CuGe4S2Se3 (R3m)

This crystal was modelled from SnGe4S2Se3 (R3m; itself made from GeSe by substitution) by replacing Sn by Pb, then replacing Pb by Cu.

Method
The geometry is from PBEsol (420 eV cutoff) under symmetry constraints. Values from the hybrid HSE06 and the machine-learned potential PET-OMAD-S follow a separate relaxation.

Computing times, on virtual CPUs of a shared Intel Xeon server
Method | k-points | One run
PBEsol | 9×9×9 | 4.1 min on 2 CPUs
r2SCAN | 9×9×9 | 2.4 min on 4 CPUs
HSE06 | 9×9×9 | 5.6 min on 16 CPUs
PET-OMAD-S | n/a | under 1 s on 1 CPU
One run is the wall time to compute the 10-atom cell from scratch, at fixed geometry with those k-points, plus any analysis of its bands, orbitals and charges, which differs between methods.

The formation energy's elemental references include the S8 molecule. HSE06 tends to make a metal's bands too wide and its moments too large, so a GGA is often nearer to measurement. The density of states is a broadened average over interpolated bands, and can be 20% or more from the value at the Fermi level itself.

Properties
Property | Method and value
Formation energy (eV/atom) | PBEsol gives −0.215, HSE06 gives −0.148, PET-OMAD-S gives −0.225
Volume per atom (Å³) | PBEsol gives 20.38, HSE06 gives 22.00, PET-OMAD-S gives 19.34
Density of states at E_F (states/eV per atom) | PBEsol gives 0.34, HSE06 gives 0.23
Highest phonon at Γ (cm⁻¹) | PBEsol gives 319, PET-OMAD-S gives 232

It has no band gap in PBEsol. It has none in HSE06 either.

Stability
At 0 K, PBEsol finds no imaginary vibration at the zone centre, though PET-OMAD-S finds it unstable against strain.

Structure
{"space_group": "R3m (No. 160, hexagonal axes)", "abc_angstrom": [3.768, 3.768, 49.73], "angles": [90, 90, 120], "sites": [["S", "3a", 0, 0, 0.7094], ["S", "3a", 0, 0, 0.503], ["Ge", "3a", 0, 0, 0.0025], ["Ge", "3a", 0, 0, 0.797], ["Ge", "3a", 0, 0, 0.1956], ["Ge", "3a", 0, 0, 0.5988], ["Se", "3a", 0, 0, 0.1028], ["Se", "3a", 0, 0, 0.9027], ["Se", "3a", 0, 0, 0.3056], ["Cu", "3a", 0, 0, 0.3825]]}